Relaxed structures: CdSn3O4

Sheets with different numbers of (001) layers were taken from layered CdSn3O4, stacked as in the bulk. Indices refer to the conventional cell of the ordered crystal (Amm2). Each sheet stands free in vacuum, and its atoms and in-plane lattice relaxed.

CdSn3O4 (Amm2), relaxed in LDA (SIESTA):
{"group": "Amm2", "cell": {"a": 3.94, "b": 7.446, "c": 9.074}, "sites": [["Cd", "2a", 0, 0, 0.143], ["O", "2b", 0.5, 0, 0.2545], ["O", "2b", 0.5, 0, 0.7302], ["O", "4d", 0, 0.2337, 0.7579], ["Sn", "2a", 0, 0, 0.6162], ["Sn", "4e", 0.5, 0.2437, 0.8702]]}

A sheet of CdSn3O4 (Amm2), 1 layer, relaxed in PBE+D3(BJ) (VASP):
8
Lattice="4.2337 0 0 0 7.3028 0 0 0 15.3054" pbc="T T F"
Sn 0 3.651 6.487
Cd 0 0 6.919
O 2.117 3.651 7.416
O 2.117 0 7.551
O 0 2.006 7.87
O 0 5.297 7.87
Sn 2.117 1.912 8.788
Sn 2.117 5.391 8.788

A sheet of CdSn3O4 (Amm2), 1 layer, relaxed in LDA (SIESTA):
8
Lattice="4.1704 0 0 0 7.2302 0 0 0 15.3054" pbc="T T F"
Sn 0 3.615 6.465
Cd 0 0 6.97
O 2.085 3.615 7.401
O 2.085 0 7.564
O 0 1.98 7.859
O 0 5.251 7.859
Sn 2.085 1.901 8.784
Sn 2.085 5.329 8.784

A sheet of CdSn3O4 (Amm2), 2 layers, relaxed in PBE+D3(BJ) (VASP):
16
Lattice="4.1618 0 0 0 7.3861 0 0 0 19.9322" pbc="T T F"
Sn 0 3.693 6.433
Cd 0 0 6.98
O 2.081 3.693 7.371
O 2.081 0 7.666
O 0 2.049 7.826
O 0 5.337 7.826
Sn 2.081 1.96 8.789
Sn 2.081 5.426 8.789
Sn 0 0 11.164
Cd 0 3.693 11.424
O 2.081 0 12.088
O 2.081 3.693 12.251
O 0 1.694 12.462
O 0 5.693 12.462
Sn 2.081 1.792 13.429
Sn 2.081 5.595 13.429

A sheet of CdSn3O4 (Amm2), 2 layers, relaxed in LDA (SIESTA):
16
Lattice="4.1064 0 0 0 7.3352 0 0 0 19.9322" pbc="T T F"
Sn 0 3.668 6.495
Cd 0 0 7.1
O 2.053 3.668 7.447
O 2.053 0 7.733
O 0 2.025 7.888
O 0 5.31 7.888
Sn 2.053 1.948 8.857
Sn 2.053 5.387 8.857
Sn 0 0 11.093
Cd 0 3.668 11.38
O 2.053 0 12.027
O 2.053 3.668 12.162
O 0 1.699 12.38
O 0 5.637 12.38
Sn 2.053 1.786 13.353
Sn 2.053 5.549 13.353
